Relaxed structures: Ta2SnS4Se2

Biaxial strain was applied to Ta2SnS4Se2 in the (0001) plane. Positive strain is tensile. Indices refer to the conventional cell of the ordered crystal (P3m1). The atoms and the rest of the lattice relaxed, so that the only stress is the imposed one.

Ta2SnS4Se2 (P3m1), -1.2% biaxial strain in the (0001) plane, relaxed in r2SCAN+D3(BJ) (VASP):
{"group": "P3m1", "cell": {"a": 3.402, "c": 19.241}, "sites": [["S", "1a", 0, 0, 0.2415], ["S", "1a", 0, 0, 0.4001], ["S", "1b", "1/3", "2/3", 0.0834], ["S", "1b", "1/3", "2/3", 0.9247], ["Se", "1b", "1/3", "2/3", 0.5536], ["Se", "1b", "1/3", "2/3", 0.7405], ["Sn", "1a", 0, 0, 0.6468], ["Ta", "1a", 0, 0, 0.0043], ["Ta", "1b", "1/3", "2/3", 0.3207]]}

Ta2SnS4Se2 (P3m1), -1.2% biaxial strain in the (0001) plane, relaxed in rev-vdW-DF2 (VASP):
{"group": "P3m1", "cell": {"a": 3.351, "c": 19.595}, "sites": [["S", "1a", 0, 0, 0.235], ["S", "1a", 0, 0, 0.3941], ["S", "1b", "1/3", "2/3", 0.0833], ["S", "1b", "1/3", "2/3", 0.9244], ["Se", "1b", "1/3", "2/3", 0.5494], ["Se", "1b", "1/3", "2/3", 0.7577], ["Sn", "1a", 0, 0, 0.6532], ["Ta", "1a", 0, 0, 0.004], ["Ta", "1b", "1/3", "2/3", 0.3145]]}

Ta2SnS4Se2 (P3m1), +1.2% biaxial strain in the (0001) plane, relaxed in r2SCAN+D3(BJ) (VASP):
{"group": "P3m1", "cell": {"a": 3.485, "c": 19.136}, "sites": [["S", "1a", 0, 0, 0.2427], ["S", "1a", 0, 0, 0.3998], ["S", "1b", "1/3", "2/3", 0.0833], ["S", "1b", "1/3", "2/3", 0.9261], ["Se", "1b", "1/3", "2/3", 0.5537], ["Se", "1b", "1/3", "2/3", 0.738], ["Sn", "1a", 0, 0, 0.6457], ["Ta", "1a", 0, 0, 0.005], ["Ta", "1b", "1/3", "2/3", 0.3211]]}

Ta2SnS4Se2 (P3m1), +1.2% biaxial strain in the (0001) plane, relaxed in rev-vdW-DF2 (VASP):
{"group": "P3m1", "cell": {"a": 3.432, "c": 19.334}, "sites": [["S", "1a", 0, 0, 0.238], ["S", "1a", 0, 0, 0.3966], ["S", "1b", "1/3", "2/3", 0.0839], ["S", "1b", "1/3", "2/3", 0.9254], ["Se", "1b", "1/3", "2/3", 0.5507], ["Se", "1b", "1/3", "2/3", 0.7492], ["Sn", "1a", 0, 0, 0.6497], ["Ta", "1a", 0, 0, 0.0049], ["Ta", "1b", "1/3", "2/3", 0.3172]]}

Ta2SnS4Se2 (P3m1), +2.4% biaxial strain in the (0001) plane, relaxed in r2SCAN+D3(BJ) (VASP):
{"group": "P3m1", "cell": {"a": 3.526, "c": 19.079}, "sites": [["S", "1a", 0, 0, 0.2432], ["S", "1a", 0, 0, 0.3996], ["S", "1b", "1/3", "2/3", 0.0834], ["S", "1b", "1/3", "2/3", 0.9269], ["Se", "1b", "1/3", "2/3", 0.5535], ["Se", "1b", "1/3", "2/3", 0.7371], ["Sn", "1a", 0, 0, 0.6451], ["Ta", "1a", 0, 0, 0.0054], ["Ta", "1b", "1/3", "2/3", 0.3213]]}

Ta2SnS4Se2 (P3m1), +2.4% biaxial strain in the (0001) plane, relaxed in rev-vdW-DF2 (VASP):
{"group": "P3m1", "cell": {"a": 3.473, "c": 19.111}, "sites": [["S", "1a", 0, 0, 0.2404], ["S", "1a", 0, 0, 0.3994], ["S", "1b", "1/3", "2/3", 0.0844], ["S", "1b", "1/3", "2/3", 0.9253], ["Se", "1b", "1/3", "2/3", 0.5502], ["Se", "1b", "1/3", "2/3", 0.7441], ["Sn", "1a", 0, 0, 0.6468], ["Ta", "1a", 0, 0, 0.0051], ["Ta", "1b", "1/3", "2/3", 0.3199]]}

Ta2SnS4Se2 (P3m1), +2.4% biaxial strain in the (0001) plane, other dimensions held, relaxed in r2SCAN+D3(BJ) (VASP):
{"group": "P3m1", "cell": {"a": 3.526, "c": 19.192}, "sites": [["S", "1a", 0, 0, 0.2436], ["S", "1a", 0, 0, 0.3991], ["S", "1b", "1/3", "2/3", 0.0831], ["S", "1b", "1/3", "2/3", 0.9274], ["Se", "1b", "1/3", "2/3", 0.554], ["Se", "1b", "1/3", "2/3", 0.7366], ["Sn", "1a", 0, 0, 0.6452], ["Ta", "1a", 0, 0, 0.0054], ["Ta", "1b", "1/3", "2/3", 0.3212]]}

Ta2SnS4Se2 (P3m1), +2.4% biaxial strain in the (0001) plane, other dimensions held, relaxed in rev-vdW-DF2 (VASP):
{"group": "P3m1", "cell": {"a": 3.473, "c": 19.453}, "sites": [["S", "1a", 0, 0, 0.2415], ["S", "1a", 0, 0, 0.398], ["S", "1b", "1/3", "2/3", 0.0833], ["S", "1b", "1/3", "2/3", 0.9267], ["Se", "1b", "1/3", "2/3", 0.5515], ["Se", "1b", "1/3", "2/3", 0.7426], ["Sn", "1a", 0, 0, 0.6468], ["Ta", "1a", 0, 0, 0.0053], ["Ta", "1b", "1/3", "2/3", 0.3198]]}
